Relaxed structures: ZrMnGe

The outermost plane of Zr on both faces of a (001) film of ZrMnGe was replaced by Ti, Hf or Ta. The film has 12 atoms in its cell. They relaxed, at the in-plane lattice that an earlier step gave it.

A (001) film of ZrMnGe, about 14 Å thick (on the ordered crystal's own axes), spin-polarized, relaxed in PBEsol:
12
Lattice="3.7501 0 0 0 3.7501 0 0 0 24.3179" pbc="T T F"
Zr 1.875 1.875 6.837
Ge 0 0 7.189
Mn 1.875 0 8.819
Mn 0 1.875 8.819
Ge 0 0 10.431
Zr 1.875 1.875 11.002
Zr 0 0 13.316
Ge 1.875 1.875 13.887
Mn 1.875 0 15.499
Mn 0 1.875 15.499
Ge 1.875 1.875 17.129
Zr 0 0 17.481

A (001) film of ZrMnGe, about 14 Å thick (on the ordered crystal's own axes), spin-polarized, relaxed in r2SCAN (doubtful):
12
Lattice="3.7501 0 0 0 3.7501 0 0 0 24.3179" pbc="T T F"
Zr 1.875 1.875 6.467
Ge 0 0 6.874
Mn 1.875 0 8.627
Mn 0 1.875 8.627
Ge 0 0 10.341
Zr 1.875 1.875 11.109
Zr 0 0 13.209
Ge 1.875 1.875 13.976
Mn 1.875 0 15.691
Mn 0 1.875 15.691
Ge 1.875 1.875 17.444
Zr 0 0 17.851

A (001) film of ZrMnGe, about 14 Å thick (on the ordered crystal's own axes), with Ti for the outermost Zr, relaxed in PBEsol:
12
Lattice="3.7501 0 0 0 3.7501 0 0 0 23.6429" pbc="T T F"
Ge 0 0 6.909
Ti 1.875 1.875 6.931
Mn 1.875 0 8.552
Mn 0 1.875 8.552
Ge 0 0 10.113
Zr 1.875 1.875 10.611
Zr 0 0 13.032
Ge 1.875 1.875 13.53
Mn 1.875 0 15.091
Mn 0 1.875 15.091
Ti 0 0 16.712
Ge 1.875 1.875 16.734

A (001) film of ZrMnGe, about 14 Å thick (on the ordered crystal's own axes), with Ti for the outermost Zr, relaxed in r2SCAN:
12
Lattice="3.7501 0 0 0 3.7501 0 0 0 23.6429" pbc="T T F"
Ge 0 0 6.846
Ti 1.875 1.875 6.875
Mn 1.875 0 8.515
Mn 0 1.875 8.515
Ge 0 0 10.097
Zr 1.875 1.875 10.595
Zr 0 0 13.048
Ge 1.875 1.875 13.546
Mn 1.875 0 15.128
Mn 0 1.875 15.128
Ti 0 0 16.768
Ge 1.875 1.875 16.797

A (001) film of ZrMnGe, about 14 Å thick (on the ordered crystal's own axes), with Hf for the outermost Zr, spin-polarized, relaxed in PBEsol:
12
Lattice="3.7501 0 0 0 3.7501 0 0 0 23.6429" pbc="T T F"
Hf 1.875 1.875 6.618
Ge 0 0 6.856
Mn 1.875 0 8.505
Mn 0 1.875 8.505
Ge 0 0 10.102
Zr 1.875 1.875 10.648
Zr 0 0 12.995
Ge 1.875 1.875 13.541
Mn 1.875 0 15.138
Mn 0 1.875 15.138
Ge 1.875 1.875 16.787
Hf 0 0 17.025

A (001) film of ZrMnGe, about 14 Å thick (on the ordered crystal's own axes), with Hf for the outermost Zr, spin-polarized, relaxed in r2SCAN (doubtful):
12
Lattice="3.7501 0 0 0 3.7501 0 0 0 23.6429" pbc="T T F"
Hf 1.875 1.875 6.223
Ge 0 0 6.502
Mn 1.875 0 8.29
Mn 0 1.875 8.29
Ge 0 0 10.003
Zr 1.875 1.875 10.774
Zr 0 0 12.869
Ge 1.875 1.875 13.64
Mn 1.875 0 15.353
Mn 0 1.875 15.353
Ge 1.875 1.875 17.141
Hf 0 0 17.42

A (001) film of ZrMnGe, about 14 Å thick (on the ordered crystal's own axes), with Ta for the outermost Zr, spin-polarized, relaxed in PBEsol:
12
Lattice="3.7501 0 0 0 3.7501 0 0 0 23.6429" pbc="T T F"
Ge 0 0 6.844
Ta 1.875 1.875 6.901
Mn 1.875 0 8.513
Mn 0 1.875 8.513
Ge 0 0 10.09
Zr 1.875 1.875 10.665
Zr 0 0 12.978
Ge 1.875 1.875 13.553
Mn 1.875 0 15.129
Mn 0 1.875 15.129
Ta 0 0 16.742
Ge 1.875 1.875 16.799

A (001) film of ZrMnGe, about 14 Å thick (on the ordered crystal's own axes), with Ta for the outermost Zr, spin-polarized, relaxed in r2SCAN (doubtful):
12
Lattice="3.7501 0 0 0 3.7501 0 0 0 23.6429" pbc="T T F"
Ge 0 0 6.207
Ta 1.875 1.875 6.239
Mn 1.875 0 8.206
Mn 0 1.875 8.206
Ge 0 0 10.041
Zr 1.875 1.875 10.779
Zr 0 0 12.864
Ge 1.875 1.875 13.602
Mn 1.875 0 15.437
Mn 0 1.875 15.437
Ta 0 0 17.403
Ge 1.875 1.875 17.436
